Computed properties of Mn3HgS3Te (Pmm2)

This crystal was derived from Cd3HgS3Te (Pmm2; itself made from CdS by substitution) by replacing Cd by Mg, then replacing Mg by Mn.

We optimised the atoms and lattice with plane-wave r2SCAN in our DFT code, keeping the symmetry. We then ran PBEsol+SOC (VASP) on the result. For comparison we relaxed it with the hybrid HSE06 (our DFT code) and PBEsol (our DFT code).

Computing times, on virtual CPUs of a shared AMD EPYC server
Method | k-points | One run
r2SCAN (our DFT code) | 10×10×4 | 3.2 min on 2 CPUs
PBEsol (our DFT code) | 10×10×4 | 1.7 min on 2 CPUs
PBEsol+SOC (VASP) | 10×10×4 | not given
HLE17 (VASP) | 10×10×4 | not given
HSE06 (our DFT code) | 10×10×4 | 1.7 min on 16 CPUs
PBEsol+DMFT (w2dynamics) | 8×8×4 | not given
One run is the wall time to compute the 8-atom cell from scratch, at fixed geometry with those k-points, plus any analysis of its bands, orbitals and charges, which differs between methods. DMFT's k-points and times are for primitive cells, which can have fewer atoms, and one run covers its bands and all the iterations of its loop.

The formation energy's elemental references include antiferromagnetic fcc Mn and the S8 molecule. The density of states is a broadened average over interpolated bands, and can be 20% or more from the value at the Fermi level itself. Bulk Mn3HgS3Te was computed with parallel spins. At its relaxed geometry under PBEsol, the lower of two antiparallel starts ends about 280 meV per magnetic atom lower, so the moment, gap and stability given are not the ground state's.

Property | r2SCAN | HSE06 | PBEsol | PBEsol+SOC
Band gap (eV) | 0.51 | 1.14 | 0.00 | 0.00
Formation energy (eV/atom) | −0.760 | −0.845 | −0.233 | n/a
Spin moment per atom (μB) | 1.88 | 1.88 | 1.80 | 1.86
Volume per atom (Å³) | 25.29 | 25.69 | 23.73 | n/a
Density of states at E_F (states/eV per atom) | n/a | n/a | 0.44 | 0.26
Highest phonon at Γ (cm⁻¹) | 286 | n/a | 306 | n/a

In r2SCAN the valence edge is mainly Te p and S p. Dynamical mean-field theory (PBEsol+DMFT in w2dynamics; U = 6 eV and J = 0.76 eV on Mn d; a static U of 3 eV on S p and 2 eV on Te p) describes the paramagnet at 600 K. Such results depend on U and J, and a gap is typically 0.6 eV off. The paramagnet is an insulator, whose gap is set by a wide band with few states. It has a gap of about 1.1 eV and unscreened d moments of up to 4.8 μB.

At 0 K, r2SCAN finds no imaginary vibration at the zone centre.

The crystal is orthorhombic (Pmm2). Its primitive cell in fractional coordinates:
a, b, c = 4.209, 4.184, 11.489 Å; α, β, γ = 90°, 90°, 90°
S 0.5 0 0.6457
S 0.5 0 0.0922
S 0 0.5 0.8707
Mn 0 0 0.9848
Mn 0.5 0.5 0.7606
Mn 0 0 0.5358
Te 0 0.5 0.3849
Hg 0.5 0.5 0.2253